Relaxed structures: Mg6SiGe3

The Ge and Si atoms of Mg6SiGe3 were arranged in different patterns on the sites that they share. All patterns used one cell of 20 atoms with 8 of these sites, and the atoms and the lattice relaxed.

Mg6SiGe3 (Amm2), relaxed in r2SCAN (VASP):
{"group": "Amm2", "cell": {"a": 4.036, "b": 9.842, "c": 9.813}, "sites": [["Ge", "2a", 0, 0, 0.6232], ["Ge", "4d", 0, 0.1255, 0.0003], ["Mg", "2b", 0.5, 0, 0.1796], ["Mg", "2b", 0.5, 0, 0.825], ["Mg", "4d", 0, 0.2486, 0.2502], ["Mg", "4e", 0.5, 0.174, 0.4968], ["Si", "2a", 0, 0, 0.3775]]}

Mg6SiGe3 (Amm2), relaxed in PBEsol (GPAW):
{"group": "Amm2", "cell": {"a": 4.035, "b": 9.862, "c": 9.833}, "sites": [["Ge", "2a", 0, 0, 0.6243], ["Ge", "4d", 0, 0.1265, 0.0005], ["Mg", "2b", 0.5, 0, 0.1787], ["Mg", "2b", 0.5, 0, 0.8268], ["Mg", "4d", 0, 0.2485, 0.2504], ["Mg", "4e", 0.5, 0.172, 0.4961], ["Si", "2a", 0, 0, 0.3762]]}

Mg6SiGe3 (Imma), relaxed in PBEsol (GPAW):
{"group": "Imma", "cell": {"a": 8.07, "b": 9.863, "c": 9.83}, "sites": [["Ge", "4e", 0, 0.25, 0.1268], ["Ge", "8h", 0, 0.1235, 0.7509], ["Mg", "4a", 0, 0, 0], ["Mg", "4b", 0, 0, 0.5], ["Mg", "8g", 0.25, 0.0779, 0.25], ["Mg", "8i", 0.2478, 0.25, 0.574], ["Si", "4e", 0, 0.25, 0.375]]}

Mg6SiGe3 (Cm), relaxed in PBEsol (GPAW):
{"group": "Cm", "cell": {"a": 13.922, "b": 8.071, "c": 9.846, "beta": 134.99}, "sites": [["Ge", "2a", 0.1248, 0.5, 0.3747], ["Ge", "2a", 0.2512, 0.5, 0.8775], ["Ge", "2a", 0.2521, 0, 0.8745], ["Ge", "2a", 0.2522, 0, 0.1281], ["Ge", "2a", 0.3744, 0, 0.6235], ["Ge", "2a", 0.3791, 0.5, 0.6291], ["Mg", "2a", 0.0005, 0, 0.4979], ["Mg", "2a", 0.0011, 0.5, 0.5016], ["Mg", "2a", 0.0021, 0, 0.004], ["Mg", "2a", 0.0026, 0.5, 0.0013], ["Mg", "4b", 0.0788, 0.2507, 0.8306], ["Mg", "4b", 0.2494, 0.25, 0.6717], ["Mg", "4b", 0.2495, 0.2521, 0.3239], ["Mg", "4b", 0.4268, 0.2529, 0.1785], ["Si", "2a", 0.1275, 0, 0.3766], ["Si", "2a", 0.2512, 0.5, 0.1251]]}

Mg6SiGe3 (Immm), relaxed in PBEsol (GPAW):
{"group": "Immm", "cell": {"a": 8.07, "b": 9.829, "c": 9.863}, "sites": [["Ge", "4g", 0, 0.3725, 0], ["Ge", "4i", 0, 0, 0.1261], ["Ge", "4j", 0, 0.5, 0.3731], ["Mg", "8l", 0, 0.2487, 0.2518], ["Mg", "8m", 0.2492, 0, 0.328], ["Mg", "8n", 0.247, 0.324, 0.5], ["Si", "4h", 0, 0.1205, 0.5]]}
